Relaxed structures: MoS2

Biaxial strain was applied to a sheet of MoS2 in its plane. Positive strain is tensile. Only the atoms relaxed in the strained cells.

A sheet of MoS2, relaxed in LDA (GPAW):
3
Lattice="3.1157 0 0 -1.5579 2.6983 0 0 0 16.1307" pbc="T T F"
S 1.558 0.899 6.514
Mo 0 1.799 8.065
S 1.558 0.899 9.617

A sheet of MoS2, +1.5% biaxial strain in its plane, relaxed in LDA (GPAW):
3
Lattice="3.1625 0 0 -1.5813 2.7388 0 0 0 16.1307" pbc="T T F"
S 1.581 0.913 6.53
Mo 0 1.826 8.065
S 1.581 0.913 9.601

A sheet of MoS2, +3% biaxial strain in its plane, relaxed in LDA (GPAW):
3
Lattice="3.2092 0 0 -1.6046 2.7793 0 0 0 16.1307" pbc="T T F"
S 1.605 0.926 6.545
Mo 0 1.853 8.065
S 1.605 0.926 9.585

A sheet of MoS2, +4.5% biaxial strain in its plane, relaxed in LDA (GPAW):
3
Lattice="3.256 0 0 -1.628 2.8198 0 0 0 16.1307" pbc="T T F"
S 1.628 0.94 6.56
Mo 0 1.88 8.065
S 1.628 0.94 9.571
